Relaxed structures: Co2PtNi2Al5

Films of Co2PtNi2Al5 with (110) faces were cut to different thicknesses. Each has the bulk's composition, and bare surfaces. Indices refer to the conventional cell of the ordered crystal (P4/mmm). The in-plane lattice was held at the bulk's, and all atoms relaxed.

Co2PtNi2Al5 (P4/mmm), relaxed in r2SCAN+rVV10:
{"group": "P4/mmm", "cell": {"a": 2.81, "c": 15.202}, "sites": [["Al", "1c", 0.5, 0.5, 0], ["Al", "2h", 0.5, 0.5, 0.1936], ["Al", "2h", 0.5, 0.5, 0.3829], ["Co", "2g", 0, 0, 0.2885], ["Ni", "2g", 0, 0, 0.0967], ["Pt", "1b", 0, 0, 0.5]]}

The (110) surface of Co2PtNi2Al5 (P4/mmm), 4.0 Å film, relaxed in r2SCAN:
20
Lattice="15.239 0 0 0 3.9823 0 0 0 14.9897" pbc="T T F"
Al 6.051 0 6.422
Al 9.188 0 6.422
Pt 7.619 1.991 6.399
Al 3.212 0 6.477
Al 12.027 0 6.477
Co 4.668 1.991 6.53
Co 10.571 1.991 6.53
Al 0 0 6.602
Ni 1.707 1.991 6.643
Ni 13.532 1.991 6.643
Ni 1.707 0 8.346
Ni 13.532 0 8.346
Al 0 1.991 8.387
Co 4.668 0 8.46
Co 10.571 0 8.46
Al 3.212 1.991 8.512
Al 12.027 1.991 8.512
Pt 7.619 0 8.59
Al 6.051 1.991 8.567
Al 9.188 1.991 8.567

The (110) surface of Co2PtNi2Al5 (P4/mmm), 4.0 Å film, relaxed in PBEsol:
20
Lattice="15.2236 0 0 0 3.9796 0 0 0 14.9897" pbc="T T F"
Al 3.228 0 6.44
Al 6.05 0 6.364
Al 9.174 0 6.364
Al 11.995 0 6.44
Pt 7.612 1.99 6.437
Al 0 0 6.588
Co 4.683 1.99 6.565
Co 10.541 1.99 6.565
Ni 1.721 1.99 6.678
Ni 13.502 1.99 6.678
Ni 1.721 0 8.312
Ni 13.502 0 8.312
Co 4.683 0 8.425
Co 10.541 0 8.425
Al 0 1.99 8.402
Al 3.228 1.99 8.55
Al 11.995 1.99 8.55
Pt 7.612 0 8.553
Al 6.05 1.99 8.625
Al 9.174 1.99 8.625

The (110) surface of Co2PtNi2Al5 (P4/mmm), 4.0 Å film, relaxed in r2SCAN+rVV10:
20
Lattice="15.2005 0 0 0 3.9743 0 0 0 14.9897" pbc="T T F"
Al 6.032 0 6.412
Al 9.168 0 6.412
Pt 7.6 1.987 6.412
Al 3.199 0 6.47
Al 12.001 0 6.47
Co 4.653 1.987 6.535
Co 10.547 1.987 6.535
Al 0 0 6.596
Ni 1.7 1.987 6.645
Ni 13.5 1.987 6.645
Ni 1.7 0 8.345
Ni 13.5 0 8.345
Al 0 1.987 8.394
Co 4.653 0 8.454
Co 10.547 0 8.454
Al 3.199 1.987 8.52
Al 12.001 1.987 8.52
Pt 7.6 0 8.577
Al 6.032 1.987 8.578
Al 9.168 1.987 8.578

The (110) surface of Co2PtNi2Al5 (P4/mmm), 6.0 Å film, relaxed in r2SCAN:
30
Lattice="15.239 0 0 0 3.9823 0 0 0 16.9793" pbc="T T F"
Al 6.001 0 6.287
Al 9.238 0 6.287
Pt 7.619 1.991 6.436
Al 3.125 0 6.455
Al 12.114 0 6.455
Al 0 0 6.551
Co 4.596 1.991 6.562
Co 10.643 1.991 6.562
Ni 1.599 1.991 6.696
Ni 13.64 1.991 6.696
Ni 1.639 0 8.49
Co 4.642 0 8.49
Pt 7.619 0 8.49
Co 10.597 0 8.49
Ni 13.6 0 8.49
Al 0 1.991 8.49
Al 3.184 1.991 8.49
Al 6.003 1.991 8.49
Al 9.236 1.991 8.49
Al 12.055 1.991 8.49
Ni 1.599 1.991 10.283
Ni 13.64 1.991 10.283
Al 0 0 10.428
Co 4.596 1.991 10.417
Co 10.643 1.991 10.417
Al 3.125 0 10.525
Al 12.114 0 10.525
Pt 7.619 1.991 10.544
Al 6.001 0 10.692
Al 9.238 0 10.692

The (110) surface of Co2PtNi2Al5 (P4/mmm), 6.0 Å film, relaxed in PBEsol:
30
Lattice="15.2236 0 0 0 3.9796 0 0 0 16.9793" pbc="T T F"
Al 5.986 0 6.288
Al 9.237 0 6.288
Al 3.112 0 6.448
Al 12.112 0 6.448
Pt 7.612 1.99 6.45
Al 0 0 6.526
Co 4.58 1.99 6.57
Co 10.644 1.99 6.57
Ni 1.585 1.99 6.692
Ni 13.639 1.99 6.692
Ni 1.613 0 8.49
Co 4.622 0 8.49
Pt 7.612 0 8.49
Co 10.602 0 8.49
Ni 13.611 0 8.49
Al 0 1.99 8.49
Al 3.164 1.99 8.49
Al 5.989 1.99 8.49
Al 9.234 1.99 8.49
Al 12.06 1.99 8.49
Ni 1.585 1.99 10.288
Ni 13.639 1.99 10.288
Co 4.58 1.99 10.409
Co 10.644 1.99 10.409
Al 0 0 10.453
Al 3.112 0 10.531
Al 12.112 0 10.531
Pt 7.612 1.99 10.529
Al 5.986 0 10.691
Al 9.237 0 10.691

The (110) surface of Co2PtNi2Al5 (P4/mmm), 6.0 Å film, relaxed in r2SCAN+rVV10:
30
Lattice="15.2005 0 0 0 3.9743 0 0 0 16.9793" pbc="T T F"
Al 5.984 0 6.284
Al 9.216 0 6.284
Pt 7.6 1.987 6.444
Al 0 0 6.543
Al 3.113 0 6.451
Al 12.088 0 6.451
Co 4.582 1.987 6.565
Co 10.618 1.987 6.565
Ni 1.592 1.987 6.696
Ni 13.608 1.987 6.696
Ni 1.631 0 8.49
Co 4.627 0 8.49
Pt 7.6 0 8.49
Co 10.573 0 8.49
Ni 13.57 0 8.49
Al 0 1.987 8.49
Al 3.171 1.987 8.49
Al 5.985 1.987 8.49
Al 9.215 1.987 8.49
Al 12.029 1.987 8.49
Ni 1.592 1.987 10.283
Ni 13.608 1.987 10.283
Al 0 0 10.437
Co 4.582 1.987 10.414
Co 10.618 1.987 10.414
Al 3.113 0 10.528
Al 12.088 0 10.528
Pt 7.6 1.987 10.536
Al 5.984 0 10.695
Al 9.216 0 10.695

The (110) surface of Co2PtNi2Al5 (P4/mmm), 8.0 Å film, relaxed in r2SCAN:
40
Lattice="15.239 0 0 0 3.9823 0 0 0 18.969" pbc="T T F"
Al 5.978 0 6.242
Al 9.261 0 6.242
Pt 7.619 1.991 6.399
Al 3.083 0 6.46
Al 12.156 0 6.46
Co 4.569 1.991 6.533
Co 10.67 1.991 6.533
Al 0 0 6.579
Ni 1.576 1.991 6.727
Ni 13.663 1.991 6.727
Al 5.982 1.991 8.409
Al 9.257 1.991 8.409
Co 4.634 0 8.497
Pt 7.619 0 8.485
Co 10.605 0 8.497
Al 0 1.991 8.524
Al 3.177 1.991 8.485
Al 12.061 1.991 8.485
Ni 1.635 0 8.567
Ni 13.604 0 8.567
Al 0 0 10.445
Ni 1.635 1.991 10.402
Ni 13.604 1.991 10.402
Al 3.177 0 10.484
Al 12.061 0 10.484
Co 4.634 1.991 10.472
Pt 7.619 1.991 10.484
Co 10.605 1.991 10.472
Al 5.982 0 10.56
Al 9.257 0 10.56
Ni 1.576 0 12.242
Ni 13.663 0 12.242
Co 4.569 0 12.436
Co 10.67 0 12.436
Al 0 1.991 12.39
Al 3.083 1.991 12.509
Al 12.156 1.991 12.509
Pt 7.619 0 12.57
Al 5.978 1.991 12.727
Al 9.261 1.991 12.727

The (110) surface of Co2PtNi2Al5 (P4/mmm), 8.0 Å film, relaxed in PBEsol:
40
Lattice="15.2236 0 0 0 3.9796 0 0 0 18.969" pbc="T T F"
Al 5.968 0 6.241
Al 9.256 0 6.241
Pt 7.612 1.99 6.415
Al 3.08 0 6.451
Al 12.143 0 6.451
Co 4.558 1.99 6.54
Co 10.666 1.99 6.54
Al 0 0 6.567
Ni 1.572 1.99 6.724
Ni 13.651 1.99 6.724
Al 5.97 1.99 8.417
Al 9.254 1.99 8.417
Co 4.62 0 8.497
Pt 7.612 0 8.486
Co 10.603 0 8.497
Al 0 1.99 8.524
Al 3.169 1.99 8.49
Al 12.055 1.99 8.49
Ni 1.622 0 8.562
Ni 13.602 0 8.562
Al 0 0 10.445
Ni 1.622 1.99 10.407
Ni 13.602 1.99 10.407
Al 3.169 0 10.479
Al 12.055 0 10.479
Co 4.62 1.99 10.472
Pt 7.612 1.99 10.483
Co 10.603 1.99 10.472
Al 5.97 0 10.552
Al 9.254 0 10.552
Ni 1.572 0 12.245
Ni 13.651 0 12.245
Co 4.558 0 12.429
Co 10.666 0 12.429
Al 0 1.99 12.402
Al 3.08 1.99 12.518
Al 12.143 1.99 12.518
Pt 7.612 0 12.554
Al 5.968 1.99 12.728
Al 9.256 1.99 12.728

The (110) surface of Co2PtNi2Al5 (P4/mmm), 8.0 Å film, relaxed in r2SCAN+rVV10:
40
Lattice="15.2005 0 0 0 3.9743 0 0 0 18.969" pbc="T T F"
Al 5.964 0 6.238
Al 9.237 0 6.238
Pt 7.6 1.987 6.409
Al 3.073 0 6.458
Al 12.127 0 6.458
Co 4.558 1.987 6.538
Co 10.642 1.987 6.538
Al 0 0 6.575
Ni 1.572 1.987 6.73
Ni 13.629 1.987 6.73
Al 5.966 1.987 8.413
Al 9.235 1.987 8.413
Co 4.621 0 8.497
Pt 7.6 0 8.487
Co 10.579 0 8.497
Al 0 1.987 8.526
Al 3.168 1.987 8.488
Al 12.033 1.987 8.488
Ni 1.63 0 8.567
Ni 13.571 0 8.567
Al 0 0 10.443
Ni 1.63 1.987 10.402
Ni 13.571 1.987 10.402
Al 3.168 0 10.481
Al 12.033 0 10.481
Co 4.621 1.987 10.472
Pt 7.6 1.987 10.482
Co 10.579 1.987 10.472
Al 5.966 0 10.556
Al 9.235 0 10.556
Ni 1.572 0 12.239
Ni 13.629 0 12.239
Co 4.558 0 12.431
Co 10.642 0 12.431
Al 0 1.987 12.394
Al 3.073 1.987 12.511
Al 12.127 1.987 12.511
Pt 7.6 0 12.56
Al 5.964 1.987 12.731
Al 9.237 1.987 12.731
